Relaxed structures: Zr2TiGeO8

In Zr2TiGeO8, one Ge atom in 4 was replaced by Si, Pd or Bi. All runs used one cell of 48 atoms, in which the atoms and the lattice relaxed.

Zr2TiGeO8 (P2), relaxed in HSE06:
{"group": "P2", "cell": {"a": 5.425, "b": 5.45, "c": 5.724, "beta": 117.62}, "sites": [["Ge", "1a", 0, 0.0026, 0], ["O", "2e", 0.1877, 0.0114, 0.3915], ["O", "2e", 0.1941, 0.2353, 0.9088], ["O", "2e", 0.2792, 0.7635, 0.081], ["O", "2e", 0.2873, 0.4907, 0.5901], ["Ti", "1b", 0, 0.2452, 0.5], ["Zr", "1c", 0.5, 0.4917, 0], ["Zr", "1d", 0.5, 0.7586, 0.5]]}

Zr2TiGeO8 (P2), relaxed in PBEsol:
{"group": "P2", "cell": {"a": 5.439, "b": 5.46, "c": 5.727, "beta": 117.72}, "sites": [["Ge", "1a", 0, 0.0026, 0], ["O", "2e", 0.1884, 0.0111, 0.3919], ["O", "2e", 0.195, 0.2361, 0.9088], ["O", "2e", 0.2797, 0.7626, 0.0803], ["O", "2e", 0.287, 0.4911, 0.5891], ["Ti", "1b", 0, 0.2457, 0.5], ["Zr", "1c", 0.5, 0.4924, 0], ["Zr", "1d", 0.5, 0.7575, 0.5]]}

Zr2TiGeO8 (P2), relaxed in r2SCAN:
{"group": "P2", "cell": {"a": 5.446, "b": 5.47, "c": 5.728, "beta": 117.7}, "sites": [["Ge", "1a", 0, 0.0024, 0], ["O", "2e", 0.1877, 0.0112, 0.3914], ["O", "2e", 0.195, 0.2352, 0.911], ["O", "2e", 0.2781, 0.7638, 0.0789], ["O", "2e", 0.2867, 0.4908, 0.5887], ["Ti", "1b", 0, 0.2452, 0.5], ["Zr", "1c", 0.5, 0.4916, 0], ["Zr", "1d", 0.5, 0.7587, 0.5]]}

Si substituting for Ge in Zr2TiGeO8 (P2), 1 in 4, relaxed in HSE06:
{"group": "C2", "cell": {"a": 11.504, "b": 10.873, "c": 9.497, "beta": 93.27}, "sites": [["Ge", "2a", 0, 0.4991, 0], ["Ge", "4c", 0.2489, 0.4991, 0.4975], ["O", "4c", 0.0257, 0.3825, 0.1426], ["O", "4c", 0.0304, 0.2553, 0.6499], ["O", "4c", 0.0312, 0.7568, 0.654], ["O", "4c", 0.0314, 0.8856, 0.1339], ["O", "4c", 0.0834, 0.1146, 0.0981], ["O", "4c", 0.0911, 0.6178, 0.0985], ["O", "4c", 0.1046, 0.4955, 0.601], ["O", "4c", 0.1052, 0.9955, 0.6058], ["O", "4c", 0.1361, 0.9932, 0.9043], ["O", "4c", 0.1466, 0.4936, 0.8981], ["O", "4c", 0.1596, 0.6194, 0.399], ["O", "4c", 0.1606, 0.1175, 0.4009], ["O", "4c", 0.2168, 0.2524, 0.8475], ["O", "4c", 0.2205, 0.7543, 0.8522], ["O", "4c", 0.2246, 0.3823, 0.3536], ["O", "4c", 0.2247, 0.882, 0.3592], ["Si", "2a", 0, 0.9977, 0], ["Ti", "4c", 0.1248, 0.3776, 0.7488], ["Ti", "4c", 0.1248, 0.8777, 0.7531], ["Zr", "2b", 0, 0.1201, 0.5], ["Zr", "2b", 0, 0.623, 0.5], ["Zr", "4c", 0.1236, 0.2516, 0.2476], ["Zr", "4c", 0.1247, 0.7572, 0.2459], ["Zr", "4c", 0.2467, 0.1185, 0.9994]]}

Si substituting for Ge in Zr2TiGeO8 (P2), 1 in 4, relaxed in PBEsol:
{"group": "C2", "cell": {"a": 11.501, "b": 10.892, "c": 9.516, "beta": 93.16}, "sites": [["Ge", "2a", 0, 0.4991, 0], ["Ge", "4c", 0.2488, 0.499, 0.4973], ["O", "4c", 0.0259, 0.3821, 0.143], ["O", "4c", 0.0305, 0.2553, 0.6494], ["O", "4c", 0.0315, 0.7566, 0.6537], ["O", "4c", 0.0319, 0.8855, 0.1337], ["O", "4c", 0.083, 0.1149, 0.0986], ["O", "4c", 0.0911, 0.6182, 0.0992], ["O", "4c", 0.1043, 0.4957, 0.6009], ["O", "4c", 0.1049, 0.9957, 0.6061], ["O", "4c", 0.1362, 0.9934, 0.9047], ["O", "4c", 0.1469, 0.4937, 0.8982], ["O", "4c", 0.1596, 0.6198, 0.3982], ["O", "4c", 0.1607, 0.1178, 0.4003], ["O", "4c", 0.2164, 0.2521, 0.8476], ["O", "4c", 0.2201, 0.7543, 0.8527], ["O", "4c", 0.2244, 0.3818, 0.353], ["O", "4c", 0.2245, 0.8815, 0.3591], ["Si", "2a", 0, 0.998, 0], ["Ti", "4c", 0.1248, 0.3773, 0.7487], ["Ti", "4c", 0.1248, 0.8776, 0.7534], ["Zr", "2b", 0, 0.1205, 0.5], ["Zr", "2b", 0, 0.6237, 0.5], ["Zr", "4c", 0.1236, 0.251, 0.2474], ["Zr", "4c", 0.1246, 0.7571, 0.246], ["Zr", "4c", 0.2468, 0.119, 0.9992]]}

Si substituting for Ge in Zr2TiGeO8 (P2), 1 in 4, relaxed in r2SCAN:
{"group": "C2", "cell": {"a": 11.516, "b": 10.913, "c": 9.523, "beta": 93.1}, "sites": [["Ge", "2a", 0, 0.4991, 0], ["Ge", "4c", 0.2489, 0.4992, 0.4974], ["O", "4c", 0.0264, 0.3826, 0.1419], ["O", "4c", 0.0307, 0.2554, 0.6494], ["O", "4c", 0.0317, 0.7568, 0.6536], ["O", "4c", 0.0323, 0.8858, 0.1329], ["O", "4c", 0.0826, 0.1143, 0.0984], ["O", "4c", 0.0903, 0.6176, 0.0991], ["O", "4c", 0.1046, 0.4956, 0.601], ["O", "4c", 0.1053, 0.9957, 0.6058], ["O", "4c", 0.136, 0.9933, 0.9043], ["O", "4c", 0.1466, 0.4936, 0.8982], ["O", "4c", 0.1603, 0.6192, 0.3985], ["O", "4c", 0.1614, 0.1174, 0.4004], ["O", "4c", 0.2163, 0.2523, 0.8477], ["O", "4c", 0.22, 0.7544, 0.8528], ["O", "4c", 0.2238, 0.3823, 0.3542], ["O", "4c", 0.2239, 0.8821, 0.3601], ["Si", "2a", 0, 0.9978, 0], ["Ti", "4c", 0.1248, 0.3775, 0.7488], ["Ti", "4c", 0.1251, 0.8777, 0.7531], ["Zr", "2b", 0, 0.1201, 0.5], ["Zr", "2b", 0, 0.623, 0.5], ["Zr", "4c", 0.1236, 0.2514, 0.2474], ["Zr", "4c", 0.1246, 0.7574, 0.2459], ["Zr", "4c", 0.2468, 0.1184, 0.9991]]}

Pd substituting for Ge in Zr2TiGeO8 (P2), 1 in 4, relaxed in HSE06:
{"group": "C2", "cell": {"a": 11.494, "b": 10.976, "c": 9.579, "beta": 92.71}, "sites": [["Ge", "2a", 0, 0.4996, 0], ["Ge", "4c", 0.2486, 0.9979, 0.4973], ["O", "4c", 0.0267, 0.3845, 0.1435], ["O", "4c", 0.0277, 0.8767, 0.1487], ["O", "4c", 0.0298, 0.752, 0.6491], ["O", "4c", 0.0314, 0.2563, 0.6497], ["O", "4c", 0.091, 0.6181, 0.0978], ["O", "4c", 0.0915, 0.1245, 0.1094], ["O", "4c", 0.1022, 0.9933, 0.6014], ["O", "4c", 0.1059, 0.4943, 0.6027], ["O", "4c", 0.1458, 0.9959, 0.8958], ["O", "4c", 0.146, 0.4946, 0.8977], ["O", "4c", 0.1612, 0.1192, 0.402], ["O", "4c", 0.1615, 0.616, 0.4006], ["O", "4c", 0.2163, 0.7569, 0.8468], ["O", "4c", 0.2167, 0.2536, 0.851], ["O", "4c", 0.2238, 0.8815, 0.355], ["O", "4c", 0.2259, 0.3826, 0.3623], ["Pd", "2a", 0, 0.9991, 0], ["Ti", "4c", 0.1195, 0.8757, 0.7478], ["Ti", "4c", 0.1252, 0.3773, 0.751], ["Zr", "2b", 0, 0.1211, 0.5], ["Zr", "2b", 0, 0.6181, 0.5], ["Zr", "4c", 0.1264, 0.2592, 0.2547], ["Zr", "4c", 0.1285, 0.7487, 0.2513], ["Zr", "4c", 0.2478, 0.1222, 0.0051]]}

Pd substituting for Ge in Zr2TiGeO8 (P2), 1 in 4, relaxed in PBEsol:
{"group": "C2", "cell": {"a": 11.49, "b": 10.996, "c": 9.599, "beta": 92.58}, "sites": [["Ge", "2a", 0, 0.4997, 0], ["Ge", "4c", 0.2482, 0.9981, 0.4973], ["O", "4c", 0.0269, 0.3842, 0.1438], ["O", "4c", 0.0275, 0.8765, 0.1492], ["O", "4c", 0.0301, 0.7517, 0.6488], ["O", "4c", 0.0318, 0.256, 0.6495], ["O", "4c", 0.0909, 0.1246, 0.1099], ["O", "4c", 0.0911, 0.6186, 0.0984], ["O", "4c", 0.1021, 0.9935, 0.6005], ["O", "4c", 0.1056, 0.4944, 0.6027], ["O", "4c", 0.1463, 0.9958, 0.8948], ["O", "4c", 0.1466, 0.4947, 0.8978], ["O", "4c", 0.1612, 0.1201, 0.4011], ["O", "4c", 0.1618, 0.6166, 0.4], ["O", "4c", 0.2162, 0.7563, 0.8474], ["O", "4c", 0.2164, 0.2535, 0.8513], ["O", "4c", 0.2233, 0.8814, 0.3546], ["O", "4c", 0.2254, 0.3823, 0.3618], ["Pd", "2a", 0, 0.9989, 0], ["Ti", "4c", 0.1198, 0.8753, 0.7474], ["Ti", "4c", 0.1253, 0.3772, 0.7511], ["Zr", "2b", 0, 0.122, 0.5], ["Zr", "2b", 0, 0.6184, 0.5], ["Zr", "4c", 0.1264, 0.2589, 0.2544], ["Zr", "4c", 0.1284, 0.7485, 0.2512], ["Zr", "4c", 0.2475, 0.1224, 0.0049]]}

Pd substituting for Ge in Zr2TiGeO8 (P2), 1 in 4, relaxed in r2SCAN:
{"group": "C2", "cell": {"a": 11.507, "b": 11.021, "c": 9.611, "beta": 92.52}, "sites": [["Ge", "2a", 0, 0.4997, 0], ["Ge", "4c", 0.2482, 0.998, 0.4969], ["O", "4c", 0.0275, 0.3846, 0.1428], ["O", "4c", 0.0277, 0.8765, 0.1494], ["O", "4c", 0.0303, 0.7516, 0.6484], ["O", "4c", 0.032, 0.2562, 0.6495], ["O", "4c", 0.0901, 0.618, 0.0984], ["O", "4c", 0.0913, 0.1247, 0.11], ["O", "4c", 0.1024, 0.9933, 0.6005], ["O", "4c", 0.106, 0.4943, 0.6029], ["O", "4c", 0.146, 0.4948, 0.8978], ["O", "4c", 0.1469, 0.996, 0.8945], ["O", "4c", 0.1619, 0.1192, 0.4013], ["O", "4c", 0.1625, 0.6157, 0.4004], ["O", "4c", 0.2158, 0.7568, 0.8469], ["O", "4c", 0.2165, 0.2538, 0.8516], ["O", "4c", 0.2228, 0.8817, 0.3554], ["O", "4c", 0.2248, 0.3827, 0.3636], ["Pd", "2a", 0, 0.9991, 0], ["Ti", "4c", 0.1194, 0.8756, 0.7473], ["Ti", "4c", 0.1253, 0.3774, 0.7512], ["Zr", "2b", 0, 0.1213, 0.5], ["Zr", "2b", 0, 0.6176, 0.5], ["Zr", "4c", 0.1265, 0.2597, 0.2549], ["Zr", "4c", 0.1286, 0.7482, 0.2518], ["Zr", "4c", 0.248, 0.1223, 0.0052]]}

Bi substituting for Ge in Zr2TiGeO8 (P2), 1 in 4, spin-polarized, relaxed in HSE06:
{"group": "C2", "cell": {"a": 11.683, "b": 10.967, "c": 9.686, "beta": 93.95}, "sites": [["Bi", "2a", 0, 0.9989, 0], ["Ge", "2a", 0, 0.4974, 0], ["Ge", "4c", 0.246, 0.997, 0.4934], ["O", "4c", 0.0178, 0.8757, 0.1697], ["O", "4c", 0.0257, 0.382, 0.1431], ["O", "4c", 0.0304, 0.2537, 0.6556], ["O", "4c", 0.0309, 0.7463, 0.6431], ["O", "4c", 0.0859, 0.6205, 0.1012], ["O", "4c", 0.1051, 0.9934, 0.5919], ["O", "4c", 0.107, 0.4903, 0.6068], ["O", "4c", 0.1089, 0.1303, 0.1009], ["O", "4c", 0.1421, 0.4949, 0.9013], ["O", "4c", 0.1578, 0.1196, 0.3991], ["O", "4c", 0.1612, 0.6127, 0.4067], ["O", "4c", 0.1614, 0, 0.8815], ["O", "4c", 0.2144, 0.7585, 0.8425], ["O", "4c", 0.2225, 0.8815, 0.3545], ["O", "4c", 0.2252, 0.3806, 0.3668], ["O", "4c", 0.2262, 0.2592, 0.8488], ["Ti", "4c", 0.1254, 0.3772, 0.7534], ["Ti", "4c", 0.1257, 0.8771, 0.7405], ["Zr", "2b", 0, 0.1242, 0.5], ["Zr", "2b", 0, 0.6124, 0.5], ["Zr", "4c", 0.1246, 0.7463, 0.2616], ["Zr", "4c", 0.129, 0.2595, 0.2543], ["Zr", "4c", 0.2414, 0.6272, 0.0011]]}

Bi substituting for Ge in Zr2TiGeO8 (P2), 1 in 4, spin-polarized, relaxed in PBEsol:
{"group": "C2", "cell": {"a": 11.68, "b": 10.987, "c": 9.708, "beta": 93.84}, "sites": [["Bi", "2a", 0, 0.9984, 0], ["Ge", "2a", 0, 0.4971, 0], ["Ge", "4c", 0.2463, 0.9969, 0.4925], ["O", "4c", 0.018, 0.8757, 0.1711], ["O", "4c", 0.0259, 0.3815, 0.1435], ["O", "4c", 0.0307, 0.2536, 0.6554], ["O", "4c", 0.0313, 0.7461, 0.6429], ["O", "4c", 0.0857, 0.6209, 0.1015], ["O", "4c", 0.1048, 0.9936, 0.5914], ["O", "4c", 0.1072, 0.4906, 0.6064], ["O", "4c", 0.1089, 0.1304, 0.1016], ["O", "4c", 0.1425, 0.495, 0.9011], ["O", "4c", 0.1577, 0.1199, 0.3982], ["O", "4c", 0.1612, 0.6132, 0.4061], ["O", "4c", 0.1622, 0.0003, 0.8812], ["O", "4c", 0.2144, 0.7584, 0.8428], ["O", "4c", 0.2225, 0.8808, 0.3531], ["O", "4c", 0.225, 0.3801, 0.3672], ["O", "4c", 0.2261, 0.2591, 0.8495], ["Ti", "4c", 0.1258, 0.3767, 0.7535], ["Ti", "4c", 0.1259, 0.8777, 0.7402], ["Zr", "2b", 0, 0.1249, 0.5], ["Zr", "2b", 0, 0.6129, 0.5], ["Zr", "4c", 0.1244, 0.7454, 0.2612], ["Zr", "4c", 0.1289, 0.2594, 0.2544], ["Zr", "4c", 0.2413, 0.6279, 0.0005]]}

Bi substituting for Ge in Zr2TiGeO8 (P2), 1 in 4, spin-polarized, relaxed in r2SCAN:
{"group": "C2", "cell": {"a": 11.694, "b": 11.006, "c": 9.721, "beta": 93.8}, "sites": [["Bi", "2a", 0, 0.9985, 0], ["Ge", "2a", 0, 0.4973, 0], ["Ge", "4c", 0.2463, 0.9969, 0.4928], ["O", "4c", 0.0183, 0.8762, 0.1708], ["O", "4c", 0.0265, 0.3821, 0.1424], ["O", "4c", 0.031, 0.2534, 0.6556], ["O", "4c", 0.0315, 0.7461, 0.6427], ["O", "4c", 0.085, 0.6203, 0.1015], ["O", "4c", 0.1051, 0.9932, 0.5912], ["O", "4c", 0.1073, 0.4905, 0.6067], ["O", "4c", 0.1085, 0.1302, 0.1011], ["O", "4c", 0.142, 0.4951, 0.9012], ["O", "4c", 0.1585, 0.1192, 0.3985], ["O", "4c", 0.1619, 0.6125, 0.4064], ["O", "4c", 0.1622, 0.0004, 0.8806], ["O", "4c", 0.214, 0.7585, 0.8427], ["O", "4c", 0.2219, 0.8813, 0.3548], ["O", "4c", 0.2243, 0.3806, 0.3681], ["O", "4c", 0.2262, 0.2597, 0.8496], ["Ti", "4c", 0.1256, 0.3771, 0.7536], ["Ti", "4c", 0.1257, 0.8775, 0.7399], ["Zr", "2b", 0, 0.1242, 0.5], ["Zr", "2b", 0, 0.6122, 0.5], ["Zr", "4c", 0.1245, 0.7459, 0.2618], ["Zr", "4c", 0.129, 0.2596, 0.2544], ["Zr", "4c", 0.2411, 0.6275, 0.0008]]}
